Relaxed structures: Ga3Al2As4Sb

One point defect at a time was put into Ga3Al2As4Sb: Ga-on-Al antisite (next to 2 As and 2 Sb); Ga vacancy (site 1 of 3). The perfect cell has 30 atoms. Its lattice was held, and the atoms relaxed.

A neutral Ga-on-Al antisite (next to 2 As and 2 Sb) in Ga3Al2As4Sb (Imm2), 30-atom cell, relaxed in PBE:
30
Lattice="4.1343 4.1309 0 4.1343 -8.2618 0 -2.0671 -2.0655 -14.5512" pbc="T T T"
Ga 2.067 -6.196 -14.462
Ga 2.067 -2.065 -14.461
Ga 2.067 2.065 -14.462
As 4.134 -6.196 -13.049
As -0.001 -2.066 -13.049
As 4.135 -2.065 -13.049
Ga 0 -4.131 -11.634
Ga 4.135 -4.131 -11.635
Ga 0 0 -11.635
As 2.067 -8.262 -10.214
As 2.068 -4.129 -10.215
As 2.066 -0.002 -10.215
Al 2.066 -6.194 -8.82
Al 2.067 -2.065 -8.815
Al 2.069 2.063 -8.82
As 4.134 -6.196 -7.419
As -0.001 -2.069 -7.414
As 4.135 -2.062 -7.414
Al 4.128 -8.263 -6.015
Al 4.141 -4.129 -6.015
Ga 4.134 0 -5.975
Sb 2.082 -4.131 -4.368
Sb 6.201 -4.131 -4.367
Sb 2.052 0 -4.368
Ga 2.067 -2.065 -2.742
Ga 6.2 -2.065 -2.741
Ga 2.068 2.065 -2.741
As 4.134 -6.196 -1.327
As 4.134 -2.065 -1.326
As 4.134 2.065 -1.326

A neutral Ga vacancy (site 1 of 3) in Ga3Al2As4Sb (Imm2), 30-atom cell, spin-polarized, relaxed in PBE:
29
Lattice="4.1343 4.1309 0 4.1343 -8.2618 0 -2.0671 -2.0655 -14.5512" pbc="T T T"
Ga 2.09 -6.211 -14.45
Ga 2.044 -2.051 -14.45
As 4.229 -6.194 -13.178
As -0.095 -2.068 -13.178
As 4.134 -2.065 -13.039
Ga 0 0 -11.762
Ga 4.146 -4.183 -11.701
Ga -0.012 -4.079 -11.701
As 2.075 -8.259 -10.259
As 2.067 -4.131 -10.255
As 2.06 -0.002 -10.259
Al 2.065 -6.198 -8.858
Al 2.069 -2.063 -8.858
Al 2.067 2.065 -8.857
As 4.131 -6.195 -7.423
As 0.003 -2.067 -7.423
As 4.134 -2.065 -7.425
Al 4.138 -4.128 -6.008
Al 0 0 -5.999
Al 4.131 -0.003 -6.008
Sb 2.067 -4.131 -4.343
Sb 6.196 -4.145 -4.327
Sb 2.072 0.015 -4.327
Ga 2.001 -2.06 -2.648
Ga 6.268 -2.071 -2.648
Ga 2.067 2.065 -2.566
As 4.134 -2.065 -1.342
As 4.133 -6.291 -1.171
As 4.136 2.16 -1.171
